Relaxed structures: In3GaN3As

A uniaxial stress strained In3GaN3As along [100]. Positive strain is tensile. Indices refer to the conventional cell of the ordered crystal (Pm). The atoms and the rest of the lattice relaxed, so that the only stress is the imposed one.

In3GaN3As (Pm), relaxed in LDA (CP2K):
{"group": "Pm", "cell": {"a": 6.066, "b": 3.516, "c": 6.267, "beta": 90.47}, "sites": [["As", "1a", 0.8357, 0, 0.6569], ["Ga", "1a", 0.4432, 0, 0.6628], ["In", "1a", 0.0293, 0, 0.3077], ["In", "1b", 0.0333, 0.5, 0.8661], ["In", "1b", 0.5237, 0.5, 0.1699], ["N", "1a", 0.3864, 0, 0.3431], ["N", "1b", 0.3835, 0.5, 0.8244], ["N", "1b", 0.8849, 0.5, 0.1691]]}

In3GaN3As (Pm), -1.2% uniaxial strain along [100], relaxed in r2SCAN (VASP):
{"group": "Pm", "cell": {"a": 6.027, "b": 3.589, "c": 6.323, "beta": 90.31}, "sites": [["As", "1a", 0.8392, 0, 0.6603], ["Ga", "1a", 0.4453, 0, 0.6614], ["In", "1a", 0.0256, 0, 0.3075], ["In", "1b", 0.031, 0.5, 0.8655], ["In", "1b", 0.5219, 0.5, 0.1698], ["N", "1a", 0.3867, 0, 0.3419], ["N", "1b", 0.3843, 0.5, 0.8232], ["N", "1b", 0.8861, 0.5, 0.1704]]}

In3GaN3As (Pm), -1.2% uniaxial strain along [100], relaxed in PBEsol (VASP):
{"group": "Pm", "cell": {"a": 6.027, "b": 3.548, "c": 6.328, "beta": 90.46}, "sites": [["As", "1a", 0.8373, 0, 0.6567], ["Ga", "1a", 0.4415, 0, 0.6626], ["In", "1a", 0.0283, 0, 0.3068], ["In", "1b", 0.0323, 0.5, 0.867], ["In", "1b", 0.5225, 0.5, 0.1703], ["N", "1a", 0.3875, 0, 0.3432], ["N", "1b", 0.385, 0.5, 0.8243], ["N", "1b", 0.8856, 0.5, 0.1692]]}

In3GaN3As (Pm), -1.2% uniaxial strain along [100], relaxed in LDA (CP2K):
{"group": "Pm", "cell": {"a": 5.993, "b": 3.529, "c": 6.291, "beta": 90.49}, "sites": [["As", "1a", 0.8377, 0, 0.6566], ["Ga", "1a", 0.4427, 0, 0.6631], ["In", "1a", 0.0282, 0, 0.3069], ["In", "1b", 0.0318, 0.5, 0.8665], ["In", "1b", 0.5219, 0.5, 0.17], ["N", "1a", 0.3876, 0, 0.3433], ["N", "1b", 0.3849, 0.5, 0.8245], ["N", "1b", 0.8851, 0.5, 0.1692]]}

In3GaN3As (Pm), -2.4% uniaxial strain along [100], relaxed in r2SCAN (VASP):
{"group": "Pm", "cell": {"a": 5.954, "b": 3.606, "c": 6.343, "beta": 90.32}, "sites": [["As", "1a", 0.8415, 0, 0.6602], ["Ga", "1a", 0.4449, 0, 0.6616], ["In", "1a", 0.0241, 0, 0.3067], ["In", "1b", 0.0294, 0.5, 0.8658], ["In", "1b", 0.5199, 0.5, 0.1699], ["N", "1a", 0.3878, 0, 0.342], ["N", "1b", 0.386, 0.5, 0.8233], ["N", "1b", 0.8865, 0.5, 0.1706]]}

In3GaN3As (Pm), -2.4% uniaxial strain along [100], relaxed in PBEsol (VASP):
{"group": "Pm", "cell": {"a": 5.954, "b": 3.563, "c": 6.35, "beta": 90.48}, "sites": [["As", "1a", 0.8394, 0, 0.6565], ["Ga", "1a", 0.4408, 0, 0.6628], ["In", "1a", 0.027, 0, 0.306], ["In", "1b", 0.0307, 0.5, 0.8674], ["In", "1b", 0.5206, 0.5, 0.1703], ["N", "1a", 0.3889, 0, 0.3433], ["N", "1b", 0.3866, 0.5, 0.8244], ["N", "1b", 0.886, 0.5, 0.1694]]}

In3GaN3As (Pm), -2.4% uniaxial strain along [100], relaxed in LDA (CP2K):
{"group": "Pm", "cell": {"a": 5.921, "b": 3.544, "c": 6.315, "beta": 90.51}, "sites": [["As", "1a", 0.8399, 0, 0.6564], ["Ga", "1a", 0.4422, 0, 0.6632], ["In", "1a", 0.0268, 0, 0.3061], ["In", "1b", 0.0301, 0.5, 0.8669], ["In", "1b", 0.5199, 0.5, 0.17], ["N", "1a", 0.3889, 0, 0.3435], ["N", "1b", 0.3865, 0.5, 0.8245], ["N", "1b", 0.8855, 0.5, 0.1693]]}

In3GaN3As (Pm), -3.6% uniaxial strain along [100], relaxed in r2SCAN (VASP):
{"group": "Pm", "cell": {"a": 5.881, "b": 3.621, "c": 6.367, "beta": 90.34}, "sites": [["As", "1a", 0.8438, 0, 0.6597], ["Ga", "1a", 0.444, 0, 0.6621], ["In", "1a", 0.0227, 0, 0.3058], ["In", "1b", 0.0274, 0.5, 0.866], ["In", "1b", 0.5179, 0.5, 0.1701], ["N", "1a", 0.3893, 0, 0.3421], ["N", "1b", 0.3876, 0.5, 0.8236], ["N", "1b", 0.8872, 0.5, 0.1706]]}

In3GaN3As (Pm), -3.6% uniaxial strain along [100], relaxed in PBEsol (VASP):
{"group": "Pm", "cell": {"a": 5.88, "b": 3.58, "c": 6.375, "beta": 90.49}, "sites": [["As", "1a", 0.8417, 0, 0.6562], ["Ga", "1a", 0.44, 0, 0.6632], ["In", "1a", 0.0255, 0, 0.3051], ["In", "1b", 0.0288, 0.5, 0.8677], ["In", "1b", 0.5185, 0.5, 0.1704], ["N", "1a", 0.3904, 0, 0.3433], ["N", "1b", 0.3883, 0.5, 0.8245], ["N", "1b", 0.8867, 0.5, 0.1695]]}

In3GaN3As (Pm), -3.6% uniaxial strain along [100], relaxed in LDA (CP2K):
{"group": "Pm", "cell": {"a": 5.848, "b": 3.561, "c": 6.338, "beta": 90.53}, "sites": [["As", "1a", 0.8422, 0, 0.6561], ["Ga", "1a", 0.4412, 0, 0.6636], ["In", "1a", 0.0254, 0, 0.3053], ["In", "1b", 0.0282, 0.5, 0.8671], ["In", "1b", 0.5179, 0.5, 0.1701], ["N", "1a", 0.3904, 0, 0.3435], ["N", "1b", 0.3882, 0.5, 0.8247], ["N", "1b", 0.8863, 0.5, 0.1695]]}

In3GaN3As (Pm), -3.6% uniaxial strain along [100], other dimensions held, relaxed in r2SCAN (VASP):
{"group": "Pm", "cell": {"a": 5.881, "b": 3.573, "c": 6.303, "beta": 90.27}, "sites": [["As", "1a", 0.8411, 0, 0.6594], ["Ga", "1a", 0.4433, 0, 0.6619], ["In", "1a", 0.0244, 0, 0.3067], ["In", "1b", 0.0289, 0.5, 0.8659], ["In", "1b", 0.5193, 0.5, 0.1693], ["N", "1a", 0.3892, 0, 0.3423], ["N", "1b", 0.3876, 0.5, 0.8236], ["N", "1b", 0.8862, 0.5, 0.1708]]}

In3GaN3As (Pm), -3.6% uniaxial strain along [100], other dimensions held, relaxed in PBEsol (VASP):
{"group": "Pm", "cell": {"a": 5.88, "b": 3.536, "c": 6.301, "beta": 90.42}, "sites": [["As", "1a", 0.839, 0, 0.6564], ["Ga", "1a", 0.4393, 0, 0.6629], ["In", "1a", 0.0271, 0, 0.306], ["In", "1b", 0.0305, 0.5, 0.8674], ["In", "1b", 0.5199, 0.5, 0.1695], ["N", "1a", 0.3902, 0, 0.3433], ["N", "1b", 0.3884, 0.5, 0.8245], ["N", "1b", 0.8857, 0.5, 0.17]]}

In3GaN3As (Pm), -3.6% uniaxial strain along [100], other dimensions held, relaxed in LDA (CP2K):
{"group": "Pm", "cell": {"a": 5.848, "b": 3.515, "c": 6.268, "beta": 90.46}, "sites": [["As", "1a", 0.8394, 0, 0.6559], ["Ga", "1a", 0.4405, 0, 0.6636], ["In", "1a", 0.0271, 0, 0.306], ["In", "1b", 0.0298, 0.5, 0.8667], ["In", "1b", 0.5193, 0.5, 0.1694], ["N", "1a", 0.3903, 0, 0.3438], ["N", "1b", 0.3883, 0.5, 0.8249], ["N", "1b", 0.8853, 0.5, 0.1696]]}
